Relaxed structures: La2Ag3Pd3Al4

Biaxial strain was applied to La2Ag3Pd3Al4 in the (100) plane. Positive strain is tensile. Indices refer to the conventional cell of the ordered crystal (Amm2). The atoms and the rest of the lattice relaxed, so that the only stress is the imposed one.

La2Ag3Pd3Al4 (Amm2), relaxed in r2SCAN (VASP):
{"group": "Amm2", "cell": {"a": 8.87, "b": 5.39, "c": 9.676}, "sites": [["Ag", "2a", 0, 0, 0.4982], ["Ag", "4c", 0.2506, 0, 0.3246], ["Al", "4d", 0, 0.2493, 0.7411], ["Al", "4e", 0.5, 0.2481, 0.7426], ["La", "4c", 0.2585, 0, 0.0018], ["Pd", "2b", 0.5, 0, 0.5009], ["Pd", "4c", 0.2489, 0, 0.6904]]}

La2Ag3Pd3Al4 (Amm2), -0.8% biaxial strain in the (100) plane, relaxed in PBE (VASP):
{"group": "Amm2", "cell": {"a": 8.979, "b": 5.381, "c": 9.648}, "sites": [["Ag", "2a", 0, 0, 0.498], ["Ag", "4c", 0.2507, 0, 0.3256], ["Al", "4d", 0, 0.2494, 0.7415], ["Al", "4e", 0.5, 0.2483, 0.7429], ["La", "4c", 0.2584, 0, 0.0019], ["Pd", "2b", 0.5, 0, 0.5005], ["Pd", "4c", 0.249, 0, 0.6889]]}

La2Ag3Pd3Al4 (Amm2), -1.6% biaxial strain in the (100) plane, relaxed in PBE (VASP):
{"group": "Amm2", "cell": {"a": 9.039, "b": 5.338, "c": 9.57}, "sites": [["Ag", "2a", 0, 0, 0.4976], ["Ag", "4c", 0.2506, 0, 0.3264], ["Al", "4d", 0, 0.2494, 0.7417], ["Al", "4e", 0.5, 0.2484, 0.7433], ["La", "4c", 0.2582, 0, 0.0022], ["Pd", "2b", 0.5, 0, 0.4999], ["Pd", "4c", 0.2491, 0, 0.6877]]}

La2Ag3Pd3Al4 (Amm2), -2.4% biaxial strain in the (100) plane, relaxed in PBE (VASP):
{"group": "Amm2", "cell": {"a": 9.1, "b": 5.294, "c": 9.492}, "sites": [["Ag", "2a", 0, 0, 0.4972], ["Ag", "4c", 0.2505, 0, 0.3273], ["Al", "4d", 0, 0.2493, 0.742], ["Al", "4e", 0.5, 0.2485, 0.7436], ["La", "4c", 0.2579, 0, 0.0024], ["Pd", "2b", 0.5, 0, 0.4992], ["Pd", "4c", 0.2491, 0, 0.6864]]}

La2Ag3Pd3Al4 (Amm2), -2.4% biaxial strain in the (100) plane, relaxed in r2SCAN (VASP):
{"group": "Amm2", "cell": {"a": 9.049, "b": 5.26, "c": 9.444}, "sites": [["Ag", "2a", 0, 0, 0.497], ["Ag", "4c", 0.2503, 0, 0.3271], ["Al", "4d", 0, 0.2492, 0.7418], ["Al", "4e", 0.5, 0.2483, 0.7438], ["La", "4c", 0.2576, 0, 0.0026], ["Pd", "2b", 0.5, 0, 0.499], ["Pd", "4c", 0.2491, 0, 0.6866]]}

La2Ag3Pd3Al4 (Amm2), -2.4% biaxial strain in the (100) plane, other dimensions held, relaxed in PBE (VASP):
{"group": "Amm2", "cell": {"a": 8.918, "b": 5.294, "c": 9.492}, "sites": [["Ag", "2a", 0, 0, 0.498], ["Ag", "4c", 0.2504, 0, 0.3264], ["Al", "4d", 0, 0.2494, 0.7424], ["Al", "4e", 0.5, 0.2486, 0.7438], ["La", "4c", 0.2576, 0, 0.0019], ["Pd", "2b", 0.5, 0, 0.4997], ["Pd", "4c", 0.2493, 0, 0.6866]]}
